Relaxed structures: UTcC2

Films of UTcC2 with (001) faces were cut to different thicknesses. Each has the bulk's composition, and bare surfaces. Indices refer to the conventional cell of the ordered crystal (Pnma). The in-plane lattice was held at the bulk's, and all atoms relaxed.

UTcC2 (Pnma), relaxed in r2SCAN:
{"group": "Pnma", "cell": {"a": 5.59, "b": 3.155, "c": 11.01}, "sites": [["C", "4c", 0.1598, 0.25, 0.7557], ["C", "4c", 0.2425, 0.25, 0.4928], ["Tc", "4c", 0.0821, 0.75, 0.3986], ["U", "4c", 0.0829, 0.25, 0.1427]]}

UTcC2 (Pnma), relaxed in PBEsol:
{"group": "Pnma", "cell": {"a": 5.545, "b": 3.114, "c": 10.952}, "sites": [["C", "4c", 0.1628, 0.25, 0.7549], ["C", "4c", 0.2424, 0.25, 0.4929], ["Tc", "4c", 0.081, 0.75, 0.3973], ["U", "4c", 0.0829, 0.25, 0.142]]}

UTcC2 (Pnma), relaxed in r2SCAN+D3(BJ):
{"group": "Pnma", "cell": {"a": 5.574, "b": 3.137, "c": 10.987}, "sites": [["C", "4c", 0.1608, 0.25, 0.7555], ["C", "4c", 0.2432, 0.25, 0.4929], ["Tc", "4c", 0.0816, 0.75, 0.3984], ["U", "4c", 0.0829, 0.25, 0.1427]]}

The (001) surface of UTcC2 (Pnma), 5.5 Å film, relaxed in r2SCAN:
8
Lattice="5.5888 0 0 0 3.1552 0 0 0 18.3195" pbc="T T F"
C 4.351 2.366 6.776
Tc 5.045 0.789 7.603
U 2.328 2.366 7.977
C 0.887 0.789 9.158
C 3.682 0.789 9.161
U 5.123 2.366 10.342
Tc 2.25 0.789 10.716
C 1.557 2.366 11.544

The (001) surface of UTcC2 (Pnma), 5.5 Å film, relaxed in PBEsol:
8
Lattice="5.545 0 0 0 3.1142 0 0 0 18.3195" pbc="T T F"
C 4.294 2.336 6.777
Tc 5.018 0.779 7.618
U 2.314 2.336 7.984
C 3.658 0.779 9.148
C 0.886 0.779 9.172
U 5.087 2.336 10.336
Tc 2.245 0.779 10.701
C 1.522 2.336 11.543

The (001) surface of UTcC2 (Pnma), 5.5 Å film, relaxed in r2SCAN+D3(BJ):
8
Lattice="5.5758 0 0 0 3.136 0 0 0 18.3195" pbc="T T F"
C 4.336 2.352 6.766
Tc 5.039 0.784 7.601
U 2.32 2.352 7.973
C 0.887 0.784 9.164
C 3.675 0.784 9.156
U 5.108 2.352 10.346
Tc 2.251 0.784 10.719
C 1.548 2.352 11.554

The (001) surface of UTcC2 (Pnma), 11.0 Å film, relaxed in r2SCAN:
16
Lattice="5.5888 0 0 0 3.1552 0 0 0 23.796" pbc="T T F"
C 4.476 2.366 6.759
Tc 5.108 0.789 7.61
U 2.382 2.366 7.943
C 0.988 0.789 9.134
C 3.654 0.789 9.082
U 5.138 2.366 10.326
Tc 2.344 0.789 10.785
C 1.425 2.366 11.815
C 4.164 0.789 11.981
Tc 3.245 2.366 13.011
U 0.451 0.789 13.47
C 1.935 2.366 14.714
C 4.601 2.366 14.662
U 3.207 0.789 15.853
Tc 0.481 2.366 16.186
C 1.113 0.789 17.037

The (001) surface of UTcC2 (Pnma), 11.0 Å film, relaxed in PBEsol:
16
Lattice="5.545 0 0 0 3.1142 0 0 0 23.796" pbc="T T F"
C 4.394 2.336 6.782
Tc 5.066 0.779 7.645
U 2.36 2.336 7.966
C 3.627 0.779 9.101
C 0.988 0.779 9.153
U 5.096 2.336 10.339
Tc 2.323 0.779 10.787
C 1.414 2.336 11.825
C 4.131 0.779 11.971
Tc 3.222 2.336 13.009
U 0.449 0.779 13.457
C 4.557 2.336 14.643
C 1.918 2.336 14.695
U 3.185 0.779 15.83
Tc 0.479 2.336 16.151
C 1.151 0.779 17.014

The (001) surface of UTcC2 (Pnma), 11.0 Å film, relaxed in r2SCAN+D3(BJ):
16
Lattice="5.5758 0 0 0 3.136 0 0 0 23.796" pbc="T T F"
C 4.457 2.352 6.751
Tc 5.1 0.784 7.61
U 2.372 2.352 7.942
C 0.988 0.784 9.138
C 3.649 0.784 9.083
U 5.124 2.352 10.327
Tc 2.341 0.784 10.785
C 1.418 2.352 11.816
C 4.158 0.784 11.98
Tc 3.235 2.352 13.011
U 0.452 0.784 13.469
C 1.927 2.352 14.713
C 4.588 2.352 14.658
U 3.204 0.784 15.854
Tc 0.476 2.352 16.186
C 1.119 0.784 17.045

The (001) surface of UTcC2 (Pnma), 16.4 Å film, relaxed in r2SCAN:
24
Lattice="5.5888 0 0 0 3.1552 0 0 0 29.2726" pbc="T T F"
C 4.443 2.366 6.743
Tc 5.078 0.789 7.592
U 2.354 2.366 7.93
C 0.957 0.789 9.115
C 3.627 0.789 9.065
U 5.114 2.366 10.314
Tc 2.314 0.789 10.768
C 1.408 2.366 11.798
C 4.132 0.789 11.958
Tc 3.225 2.366 12.999
U 0.44 0.789 13.458
C 4.668 2.366 14.573
C 1.874 2.366 14.7
U 3.235 0.789 15.815
Tc 0.431 2.366 16.273
C 1.338 0.789 17.314
C 4.202 2.366 17.475
Tc 5.108 0.789 18.505
U 2.32 2.366 18.959
C 0.833 0.789 20.207
C 3.752 0.789 20.158
U 5.148 2.366 21.343
Tc 2.284 0.789 21.68
C 1.649 2.366 22.529

The (001) surface of UTcC2 (Pnma), 16.4 Å film, relaxed in PBEsol:
24
Lattice="5.545 0 0 0 3.1142 0 0 0 29.2726" pbc="T T F"
C 4.372 2.336 6.781
Tc 5.045 0.779 7.643
U 2.339 2.336 7.967
C 3.608 0.779 9.098
C 0.964 0.779 9.151
U 5.076 2.336 10.342
Tc 2.301 0.779 10.782
C 1.4 2.336 11.82
C 4.104 0.779 11.97
Tc 3.199 2.336 13.016
U 0.439 0.779 13.457
C 4.62 2.336 14.582
C 1.847 2.336 14.691
U 3.211 0.779 15.815
Tc 0.426 2.336 16.257
C 1.331 0.779 17.302
C 4.173 2.336 17.453
Tc 5.073 0.779 18.49
U 2.304 2.336 18.931
C 3.736 0.779 20.122
C 0.835 0.779 20.174
U 5.111 2.336 21.306
Tc 2.272 0.779 21.629
C 1.599 2.336 22.491

The (001) surface of UTcC2 (Pnma), 16.4 Å film, relaxed in r2SCAN+D3(BJ):
24
Lattice="5.5758 0 0 0 3.136 0 0 0 29.2726" pbc="T T F"
C 4.429 2.352 6.741
Tc 5.072 0.784 7.598
U 2.346 2.352 7.935
C 0.959 0.784 9.125
C 3.623 0.784 9.072
U 5.101 2.352 10.32
Tc 2.311 0.784 10.772
C 1.401 2.352 11.804
C 4.125 0.784 11.962
Tc 3.215 2.352 13.003
U 0.439 0.784 13.46
C 4.652 2.352 14.575
C 1.864 2.352 14.698
U 3.227 0.784 15.813
Tc 0.427 2.352 16.27
C 1.338 0.784 17.31
C 4.188 2.352 17.469
Tc 5.098 0.784 18.5
U 2.313 2.352 18.952
C 3.747 0.784 20.148
C 0.836 0.784 20.2
U 5.134 2.352 21.337
Tc 2.284 0.784 21.674
C 1.641 2.352 22.532
